Relaxed structures: TiTaCu5Pt

Biaxial strain was applied to TiTaCu5Pt in the (001) plane. Positive strain is tensile. Indices refer to the conventional cell of the ordered crystal (Pmm2). The atoms and the rest of the lattice relaxed, so that the only stress is the imposed one.

TiTaCu5Pt (Pmm2), -1.2% biaxial strain in the (001) plane, relaxed in r2SCAN:
{"group": "Pmm2", "cell": {"a": 2.642, "b": 4.344, "c": 9.37}, "sites": [["Cu", "1b", 0, 0.5, 0.2078], ["Cu", "1b", 0, 0.5, 0.7074], ["Cu", "1c", 0.5, 0, 0.2921], ["Cu", "1d", 0.5, 0.5, 0.444], ["Cu", "1d", 0.5, 0.5, 0.9587], ["Pt", "1c", 0.5, 0, 0.8005], ["Ta", "1a", 0, 0, 0.5419], ["Ti", "1a", 0, 0, 0.0476]]}

TiTaCu5Pt (Pmm2), -1.2% biaxial strain in the (001) plane, relaxed in PBEsol:
{"group": "Pmm2", "cell": {"a": 2.624, "b": 4.315, "c": 9.343}, "sites": [["Cu", "1b", 0, 0.5, 0.2074], ["Cu", "1b", 0, 0.5, 0.708], ["Cu", "1c", 0.5, 0, 0.2918], ["Cu", "1d", 0.5, 0.5, 0.4438], ["Cu", "1d", 0.5, 0.5, 0.959], ["Pt", "1c", 0.5, 0, 0.8005], ["Ta", "1a", 0, 0, 0.5419], ["Ti", "1a", 0, 0, 0.0475]]}

TiTaCu5Pt (Pmm2), -2.4% biaxial strain in the (001) plane, relaxed in r2SCAN:
{"group": "Pmm2", "cell": {"a": 2.61, "b": 4.291, "c": 9.498}, "sites": [["Cu", "1b", 0, 0.5, 0.2065], ["Cu", "1b", 0, 0.5, 0.708], ["Cu", "1c", 0.5, 0, 0.293], ["Cu", "1d", 0.5, 0.5, 0.441], ["Cu", "1d", 0.5, 0.5, 0.9583], ["Pt", "1c", 0.5, 0, 0.8016], ["Ta", "1a", 0, 0, 0.5434], ["Ti", "1a", 0, 0, 0.0481]]}

TiTaCu5Pt (Pmm2), -2.4% biaxial strain in the (001) plane, relaxed in PBEsol:
{"group": "Pmm2", "cell": {"a": 2.592, "b": 4.262, "c": 9.465}, "sites": [["Cu", "1b", 0, 0.5, 0.2063], ["Cu", "1b", 0, 0.5, 0.7085], ["Cu", "1c", 0.5, 0, 0.2927], ["Cu", "1d", 0.5, 0.5, 0.4409], ["Cu", "1d", 0.5, 0.5, 0.9587], ["Pt", "1c", 0.5, 0, 0.8016], ["Ta", "1a", 0, 0, 0.5432], ["Ti", "1a", 0, 0, 0.0481]]}

TiTaCu5Pt (Pmm2), -3.6% biaxial strain in the (001) plane, relaxed in r2SCAN:
{"group": "Pmm2", "cell": {"a": 2.578, "b": 4.238, "c": 9.637}, "sites": [["Cu", "1b", 0, 0.5, 0.2056], ["Cu", "1b", 0, 0.5, 0.7086], ["Cu", "1c", 0.5, 0, 0.2938], ["Cu", "1d", 0.5, 0.5, 0.4381], ["Cu", "1d", 0.5, 0.5, 0.9578], ["Pt", "1c", 0.5, 0, 0.8027], ["Ta", "1a", 0, 0, 0.5447], ["Ti", "1a", 0, 0, 0.0488]]}

TiTaCu5Pt (Pmm2), -3.6% biaxial strain in the (001) plane, relaxed in PBEsol:
{"group": "Pmm2", "cell": {"a": 2.561, "b": 4.21, "c": 9.6}, "sites": [["Cu", "1b", 0, 0.5, 0.2054], ["Cu", "1b", 0, 0.5, 0.7091], ["Cu", "1c", 0.5, 0, 0.2934], ["Cu", "1d", 0.5, 0.5, 0.438], ["Cu", "1d", 0.5, 0.5, 0.9582], ["Pt", "1c", 0.5, 0, 0.8027], ["Ta", "1a", 0, 0, 0.5444], ["Ti", "1a", 0, 0, 0.0489]]}

TiTaCu5Pt (Pmm2), -3.6% biaxial strain in the (001) plane, other dimensions held, relaxed in r2SCAN:
{"group": "Pmm2", "cell": {"a": 2.578, "b": 4.238, "c": 9.248}, "sites": [["Cu", "1b", 0, 0.5, 0.2075], ["Cu", "1b", 0, 0.5, 0.7068], ["Cu", "1c", 0.5, 0, 0.2917], ["Cu", "1d", 0.5, 0.5, 0.4415], ["Cu", "1d", 0.5, 0.5, 0.9597], ["Pt", "1c", 0.5, 0, 0.8018], ["Ta", "1a", 0, 0, 0.5413], ["Ti", "1a", 0, 0, 0.0496]]}

TiTaCu5Pt (Pmm2), -3.6% biaxial strain in the (001) plane, other dimensions held, relaxed in PBEsol:
{"group": "Pmm2", "cell": {"a": 2.561, "b": 4.21, "c": 9.228}, "sites": [["Cu", "1b", 0, 0.5, 0.2071], ["Cu", "1b", 0, 0.5, 0.7073], ["Cu", "1c", 0.5, 0, 0.2914], ["Cu", "1d", 0.5, 0.5, 0.4413], ["Cu", "1d", 0.5, 0.5, 0.96], ["Pt", "1c", 0.5, 0, 0.8019], ["Ta", "1a", 0, 0, 0.5413], ["Ti", "1a", 0, 0, 0.0496]]}
